Hf2Ti2P5 (C2/m)

Hf2Ti2P5 was derived from Ti4N5 (I4/m) by replacing N by P, then replacing 50% of the Ti by Hf in an ordered pattern.

Method
r2SCAN: meta-GGA DFT (VASP), gave the structure
PBEsol: plane-wave DFT (GPAW), relaxed for itself
PET-MAD-S 1.6: machine-learned potential, relaxed for itself

Computing times, on virtual CPUs of a shared AMD EPYC server
Method | k-points | One run
r2SCAN (VASP) | 8×8×8 | not given
PBEsol (GPAW) | 8×8×8 | 4.3 min on 8 CPUs
MS-B86bl (VASP) | 8×8×8 | not given
TPSS (VASP) | 8×8×8 | not given
HSE06 (VASP) | 8×8×8 | not given
PET-MAD-S 1.6 | n/a | under 1 s on 1 CPU
PBEsol+DMFT (w2dynamics) | 8×8×8 | not given
One run is the wall time to compute the 9-atom cell from scratch, at fixed geometry with those k-points, plus any analysis of its bands, orbitals and charges, which differs between methods. HSE06 (VASP) takes its exact exchange from every second k-point along each axis. DMFT's k-points and times are for primitive cells, which can have fewer atoms, and one run covers its bands and all the iterations of its loop.

The formation energy's elemental references include orthorhombic P. Optical values are for the mean permittivity over polarisations, from direct transitions, broadened by 0.1 eV or more, and lack excitons, local fields and phonons. They have a k-mesh of their own (12×12×12), which can leave them a few per cent off. Free electrons have Gaussian fillings of 0.2 eV here, and an assumed damping of 0.1 eV. In tests on known metals, the reflectance of orange or red light was typically 5 points off, but up to 30 in coloured ones such as copper and gold. In tests on known crystals, the index and extinction at 193 nm were typically 0.1 off, and at times 0.6.

Structure
data_Hf2Ti2P5
_symmetry_space_group_name_H-M 'C2/m'
_symmetry_Int_Tables_number 12
_cell_length_a 11.289
_cell_length_b 5.11
_cell_length_c 7.946
_cell_angle_alpha 90
_cell_angle_beta 134.38
_cell_angle_gamma 90
loop_
_atom_site_label
_atom_site_fract_x
_atom_site_fract_y
_atom_site_fract_z
P1 0 0 0
P2 0.6027 0 0.3901
P3 0.1975 0 0.7907
Hf1 0.3011 0 0.2006
Ti1 0.0994 0 0.3925

Properties
Property | r2SCAN | PBEsol | PET-MAD-S 1.6
Formation energy (eV/atom) | −1.104 | −1.019 | −1.159
Volume per atom (Å³) | 18.20 | 17.55 | 17.94
Reflectance at 589 nm (%) | 45.2 | 46.2 | n/a
Refractive index at 589 nm | 3.16 | 3.27 | n/a
Extinction coefficient at 193 nm | 2.13 | 2.18 | n/a
Bulk modulus (GPa) | n/a | n/a | 108

It has no band gap in r2SCAN, and the states at the Fermi level are mainly Ti d, Hf d and P p. It has none in HSE06 either. Dynamical mean-field theory (PBEsol+DMFT in w2dynamics; U = 3.7 eV and J = 0.57 eV on Ti d; a static U of 2 eV on P p) describes the paramagnet at 600 K. Such results depend on U and J, and some true Mott insulators stay metals. The paramagnet is a Fermi liquid. It has a mass enhancement of 1.1 and no large unscreened d moment.

Stability
At 0 K, PET-MAD-S 1.6 finds no imaginary vibration in a supercell of 72 atoms. Its r2SCAN energy of mixing from Ti4P5 and Hf4P5 in the I4/m structure is +21 meV/atom.